Relaxed structures: Ge4SnSiN8

One point defect at a time was put into Ge4SnSiN8: Si-on-Ge antisite (6-fold site); Ge vacancy (4-fold site); H interstitial. The perfect cell has 28 atoms. Its lattice was held, and the atoms relaxed.

A neutral Si-on-Ge antisite (6-fold site) in Ge4SnSiN8 (R3m), 28-atom cell, relaxed in PBE:
28
Lattice="-5.9071 0 0 -2.9536 5.1157 0 2.9536 1.7052 -9.7284" pbc="T T T"
N -1.534 2.523 -9.217
N 1.534 2.523 -9.217
N -2.954 5.117 -9.153
N 0 5.183 -9.234
Ge 0 3.42 -8.541
Sn -2.954 1.688 -7.88
Si -2.954 5.104 -7.221
N -2.954 3.401 -6.606
N 0 3.467 -6.554
N -4.466 5.924 -6.571
N -1.441 5.924 -6.571
Ge -4.433 2.561 -5.468
Ge -1.474 2.561 -5.468
Si -5.907 5.106 -5.468
N 0 1.784 -4.369
N -4.527 4.274 -4.405
N -1.38 4.274 -4.405
N -2.954 1.65 -4.329
Ge -2.954 5.125 -3.716
Sn -5.907 3.426 -3.037
Si -2.954 1.697 -2.393
N -4.427 2.558 -1.762
N -1.48 2.558 -1.762
N -5.907 5.117 -1.744
N -2.954 5.116 -1.725
Ge -5.907 1.701 -0.604
Ge -7.387 4.266 -0.605
Ge -4.427 4.266 -0.605

A neutral Ge vacancy (4-fold site) in Ge4SnSiN8 (R3m), 28-atom cell, spin-polarized, relaxed in PBE:
27
Lattice="-5.9071 0 0 -2.9536 5.1157 0 2.9536 1.7052 -9.7284" pbc="T T T"
N -1.609 2.482 -9.302
N 1.609 2.482 -9.302
N 0 5.268 -9.302
N -2.954 5.116 -9.172
Sn -2.954 1.705 -7.876
Si -2.954 5.116 -7.288
N -2.954 3.417 -6.606
N -4.425 5.965 -6.606
N -1.482 5.965 -6.606
N 0 3.41 -6.35
Ge -4.431 2.558 -5.459
Ge -1.476 2.558 -5.459
Ge -5.907 5.114 -5.459
N -2.954 1.705 -4.289
N 0 1.755 -4.335
N -4.474 4.238 -4.335
N -1.433 4.238 -4.335
Ge -2.954 5.116 -3.69
Sn -5.907 3.41 -3.031
Si -2.954 1.705 -2.372
N -4.425 2.555 -1.753
N -1.482 2.555 -1.753
N -5.907 5.122 -1.753
N -2.954 5.116 -1.815
Ge -5.907 1.69 -0.609
Ge -7.397 4.271 -0.609
Ge -4.417 4.271 -0.609

A neutral H interstitial in Ge4SnSiN8 (R3m), 28-atom cell, relaxed in PBE:
29
Lattice="-5.9071 0 0 -2.9536 5.1157 0 2.9536 1.7052 -9.7284" pbc="T T T"
N 1.478 2.477 -9.304
N -1.548 2.554 -9.282
N -2.953 5.112 -9.226
N 0.082 5.133 -9.179
Ge -0.007 3.364 -8.516
Sn -2.948 1.773 -7.919
Si -2.966 5.169 -7.29
N -2.973 3.482 -6.671
N -4.429 6.027 -6.659
N -1.496 6.027 -6.676
N -0.019 3.455 -6.603
Ge -4.459 2.626 -5.515
Ge -1.484 2.626 -5.496
Ge -5.926 5.173 -5.531
N -2.983 1.812 -4.384
N -0.015 1.843 -4.375
N -4.505 4.311 -4.408
N -1.436 4.317 -4.393
Ge -2.98 5.184 -3.712
Sn -5.912 3.519 -3.068
Si -3.004 1.892 -2.582
N -6.023 5.355 -1.901
N -4.47 2.612 -1.819
N -1.512 2.632 -1.833
N -3.015 5.101 -1.741
H -2.45 0.481 -1.102
Ge -6.009 1.666 -0.697
Ge -7.397 4.298 -0.635
Ge -4.295 3.998 -0.496
